Computed properties of FeNi5 (C2/m)

The starting structure is a calculated one from the Alexandria database (agm002212353).

How was it computed?
The geometry is from PBEsol (VASP, 500 eV cutoff) under symmetry constraints. Single-point runs followed with r2SCAN (VASP). Values from the machine-learned potential MACE-MPA-0 follow a separate relaxation.

Computing times, on virtual CPUs of a shared Intel Xeon server
Method | k-points | One run
PBEsol (VASP) | 15×8×15 | not given
r2SCAN (VASP) | 15×8×15 | not given
MACE-MPA-0 | n/a | under 1 s on 1 CPU
PBEsol+DMFT (w2dynamics) | 14×8×14 | 20 min on 16 CPUs
One run is the wall time to compute the 6-atom cell from scratch, at fixed geometry with those k-points, plus any analysis of its bands, orbitals and charges, which differs between methods. DMFT's k-points and times are for primitive cells, which can have fewer atoms, and one run covers its bands and all the iterations of its loop.

The density of states is a broadened average over interpolated bands, and can be 20% or more from the value at the Fermi level itself. The spins were started parallel, and another order may lie lower.

Where are the atoms?
The crystal is monoclinic (C2/m). Its primitive cell in fractional coordinates:
a, b, c = 2.459, 4.924, 5.497 Å; α, β, γ = 103°, 102.92°, 90°
Fe 0 0 0
Ni 0 0.5 0
Ni 0.3329 0.1673 0.6658
Ni 0.6671 0.8327 0.3342
Ni 0.335 0.666 0.6699
Ni 0.665 0.334 0.3301

What is known of its stability?
At 0 K, MACE-MPA-0 finds no imaginary vibration in a supercell of 48 atoms.

What does the calculation predict?
Formation energy (eV/atom): PBEsol gives −0.035, MACE-MPA-0 gives −0.030
Spin moment per atom (μB): PBEsol gives 0.95, r2SCAN gives 1.05
Volume per atom (Å³): PBEsol gives 10.52, MACE-MPA-0 gives 11.08
Bulk modulus (GPa): MACE-MPA-0 gives 199
Density of states at E_F (states/eV per atom): PBEsol gives 1.06, r2SCAN gives 0.88

It has no band gap in PBEsol, and the states at the Fermi level are mainly Ni d. PBEsol in the program GPAW has no result, as it didn't converge within the allowed steps. Dynamical mean-field theory (PBEsol+DMFT in w2dynamics; U = 6.6 eV and J = 0.82 eV on Fe d; U = 8.5 eV and J = 0.93 eV on Ni d) describes the paramagnet at 600 K. Such results depend on U and J. The paramagnet is a bad metal, in which d electrons of Fe scatter too strongly to form quasiparticles, so it has no mass enhancement. It has unscreened d moments of up to 2.4 μB.